Relaxed structures: Ag2Cu3InSn2

Biaxial strain was applied to Ag2Cu3InSn2 in the (100) plane. Positive strain is tensile. Indices refer to the conventional cell of the ordered crystal (Pm). The atoms and the rest of the lattice relaxed, so that the only stress is the imposed one.

Ag2Cu3InSn2 (Pm), -2% biaxial strain in the (100) plane, relaxed in r2SCAN (VASP):
{"group": "Pm", "cell": {"a": 5.486, "b": 4.108, "c": 6.335, "beta": 95.91}, "sites": [["Ag", "1a", 0.7103, 0, 0.1799], ["Ag", "1b", 0.799, 0.5, 0.889], ["Cu", "1a", 0.5173, 0, 0.7493], ["Cu", "1b", 0.0137, 0.5, 0.3124], ["Cu", "1b", 0.2628, 0.5, 0.7669], ["In", "1a", 0.2044, 0, 0.073], ["Sn", "1a", 0.9872, 0, 0.5978], ["Sn", "1b", 0.5053, 0.5, 0.4317]]}

Ag2Cu3InSn2 (Pm), -2% biaxial strain in the (100) plane, relaxed in PBE (VASP):
{"group": "Pm", "cell": {"a": 5.556, "b": 4.123, "c": 6.45, "beta": 95.56}, "sites": [["Ag", "1a", 0.6958, 0, 0.1753], ["Ag", "1b", 0.8064, 0.5, 0.8849], ["Cu", "1a", 0.5252, 0, 0.744], ["Cu", "1b", 0.0017, 0.5, 0.3045], ["Cu", "1b", 0.2796, 0.5, 0.7923], ["In", "1a", 0.1927, 0, 0.0727], ["Sn", "1a", 0.002, 0, 0.5897], ["Sn", "1b", 0.4965, 0.5, 0.4367]]}

Ag2Cu3InSn2 (Pm), -1% biaxial strain in the (100) plane, relaxed in r2SCAN (VASP):
{"group": "Pm", "cell": {"a": 5.411, "b": 4.15, "c": 6.4, "beta": 96.88}, "sites": [["Ag", "1a", 0.7069, 0, 0.1782], ["Ag", "1b", 0.8024, 0.5, 0.8907], ["Cu", "1a", 0.519, 0, 0.7491], ["Cu", "1b", 0.0088, 0.5, 0.3147], ["Cu", "1b", 0.2678, 0.5, 0.7675], ["In", "1a", 0.1986, 0, 0.0704], ["Sn", "1a", 0.9896, 0, 0.596], ["Sn", "1b", 0.5069, 0.5, 0.4334]]}

Ag2Cu3InSn2 (Pm), -1% biaxial strain in the (100) plane, relaxed in PBE (VASP):
{"group": "Pm", "cell": {"a": 5.484, "b": 4.165, "c": 6.515, "beta": 96.05}, "sites": [["Ag", "1a", 0.6952, 0, 0.1748], ["Ag", "1b", 0.8063, 0.5, 0.8869], ["Cu", "1a", 0.5257, 0, 0.7441], ["Cu", "1b", 0.0005, 0.5, 0.3055], ["Cu", "1b", 0.2815, 0.5, 0.7919], ["In", "1a", 0.1898, 0, 0.07], ["Sn", "1a", 0.0021, 0, 0.5886], ["Sn", "1b", 0.4989, 0.5, 0.4381]]}

Ag2Cu3InSn2 (Pm), +1% biaxial strain in the (100) plane, relaxed in r2SCAN (VASP):
{"group": "Pm", "cell": {"a": 5.309, "b": 4.234, "c": 6.529, "beta": 97.83}, "sites": [["Ag", "1a", 0.7068, 0, 0.1781], ["Ag", "1b", 0.8039, 0.5, 0.8949], ["Cu", "1a", 0.5213, 0, 0.7528], ["Cu", "1b", 0.005, 0.5, 0.3174], ["Cu", "1b", 0.2705, 0.5, 0.763], ["In", "1a", 0.1937, 0, 0.0645], ["Sn", "1a", 0.9885, 0, 0.5946], ["Sn", "1b", 0.5103, 0.5, 0.4347]]}

Ag2Cu3InSn2 (Pm), +1% biaxial strain in the (100) plane, relaxed in PBE (VASP):
{"group": "Pm", "cell": {"a": 5.378, "b": 4.25, "c": 6.647, "beta": 97.27}, "sites": [["Ag", "1a", 0.6972, 0, 0.1755], ["Ag", "1b", 0.8065, 0.5, 0.8916], ["Cu", "1a", 0.5268, 0, 0.7479], ["Cu", "1b", 0.2813, 0.5, 0.7853], ["Cu", "1b", 0.9983, 0.5, 0.3079], ["In", "1a", 0.1867, 0, 0.0642], ["Sn", "1a", 0.0001, 0, 0.5874], ["Sn", "1b", 0.503, 0.5, 0.4402]]}

Ag2Cu3InSn2 (Pm), +2% biaxial strain in the (100) plane, relaxed in r2SCAN (VASP):
{"group": "Pm", "cell": {"a": 5.263, "b": 4.276, "c": 6.595, "beta": 98.46}, "sites": [["Ag", "1a", 0.7068, 0, 0.1776], ["Ag", "1b", 0.8052, 0.5, 0.897], ["Cu", "1a", 0.5228, 0, 0.7547], ["Cu", "1b", 0.0022, 0.5, 0.318], ["Cu", "1b", 0.2724, 0.5, 0.7626], ["In", "1a", 0.191, 0, 0.0606], ["Sn", "1a", 0.9881, 0, 0.5928], ["Sn", "1b", 0.5115, 0.5, 0.4368]]}

Ag2Cu3InSn2 (Pm), +2% biaxial strain in the (100) plane, relaxed in PBE (VASP):
{"group": "Pm", "cell": {"a": 5.334, "b": 4.292, "c": 6.713, "beta": 98.0}, "sites": [["Ag", "1a", 0.6986, 0, 0.1755], ["Ag", "1b", 0.8066, 0.5, 0.8943], ["Cu", "1a", 0.5273, 0, 0.75], ["Cu", "1b", 0.2805, 0.5, 0.7816], ["Cu", "1b", 0.9974, 0.5, 0.3095], ["In", "1a", 0.1853, 0, 0.0607], ["Sn", "1a", 0.9985, 0, 0.5863], ["Sn", "1b", 0.5058, 0.5, 0.4421]]}

Ag2Cu3InSn2 (Pm), +2% biaxial strain in the (100) plane, other dimensions held, relaxed in r2SCAN (VASP):
{"group": "Pm", "cell": {"a": 5.358, "b": 4.276, "c": 6.594, "beta": 97.52}, "sites": [["Ag", "1a", 0.7112, 0, 0.1783], ["Ag", "1b", 0.8029, 0.5, 0.8956], ["Cu", "1a", 0.5191, 0, 0.7556], ["Cu", "1b", 0.0055, 0.5, 0.3187], ["Cu", "1b", 0.2675, 0.5, 0.7561], ["In", "1a", 0.1973, 0, 0.065], ["Sn", "1a", 0.9855, 0, 0.597], ["Sn", "1b", 0.5109, 0.5, 0.4336]]}

Ag2Cu3InSn2 (Pm), +2% biaxial strain in the (100) plane, other dimensions held, relaxed in PBE (VASP):
{"group": "Pm", "cell": {"a": 5.428, "b": 4.292, "c": 6.713, "beta": 96.75}, "sites": [["Ag", "1a", 0.7002, 0, 0.1754], ["Ag", "1b", 0.8052, 0.5, 0.8921], ["Cu", "1a", 0.5257, 0, 0.7502], ["Cu", "1b", 0.2797, 0.5, 0.782], ["Cu", "1b", 0.9981, 0.5, 0.308], ["In", "1a", 0.1892, 0, 0.0635], ["Sn", "1a", 0.9988, 0, 0.5881], ["Sn", "1b", 0.503, 0.5, 0.4407]]}
